Magnetic moments of TaNbV2Ni2 (Amm2)

The starting structure is that of NbVNi (Amm2), with the Nb on one of its sites replaced by Ta.

Method
VASP relaxed the atoms and the lattice in PBE, with PBE PAW potentials (V_pv, Ni_pv, Nb_pv, Ta_pv), a 520 eV cutoff, Gaussian smearing of 0.1 eV and 3×6×6 k-points along the computed cell's own vectors. The spins are collinear and spin–orbit coupling is left out, so no moment has an orbital part. An atom's moment is the part within a sphere round it, so the atoms' moments needn't add up to the cell's.

Computing times, on virtual CPUs of a shared Intel Xeon server
Method | k-points | Work | Runs | Total CPU time
PBE (VASP) | 3×6×6 | 1 cell of 12 atoms, relaxed | 7 | 12 h
A total includes any relaxation, mostly from another method's geometry, and further runs for band edges, spin states, other properties or references, whose cells and meshes can differ.

The PBE formation energy is against the pure elements, each relaxed by the same method, and has no fitted corrections. In a test on known compounds, such values lay typically 0.05 eV per atom from measured enthalpies, and over 0.18 in one case of ten. It doesn't show whether the crystal is stable against other compounds.

Structure
The crystal is orthorhombic (Amm2). Its 12-atom cell in POSCAR format:
TaNbV2Ni2
1.0
8.0724 0 0
0 2.4533 4.2555
0 -2.4533 4.2555
V Ni Nb Ta
4 4 2 2
Direct
0 0.8432 0.8432
0.5 0.1678 0.6595
0.5 0.6595 0.1678
0.5 0.1721 0.1721
0.7546 0.9998 0.9998
0.2454 0.9998 0.9998
0 0.8391 0.3514
0 0.3514 0.8391
0.8155 0.3246 0.3246
0.1845 0.3246 0.3246
0.6942 0.659 0.659
0.3058 0.659 0.659

Spin moments in μB, in the same order of atoms:
PBE: 0.00 0.00 0.00 0.00 0.00 0.00 0.00 0.00 0.00 0.00 0.00 0.00

Results
Property | Method and value
Net spin moment of the 12-atom cell | PBE gives 0.00 μB
Formation energy | PBE gives −0.200 eV/atom
Volume | PBE gives 14.05 Å³ per atom

In PBE the state given has no atom with a moment of 0.1 μB or more, and no gap or one of under 0.1 eV. Its spins started with sizes of 2.5 μB on V and 1.5 μB on Ni. The crystal was first relaxed from a start with parallel spins, and two other patterns of signs were then tried at that geometry. Both ended with much the same moments as the first. An order that wasn't tried may lie lower. The relaxation kept the symmetry of the atoms and their starting spins. Any distortions of under 0.02 Å were then averaged out.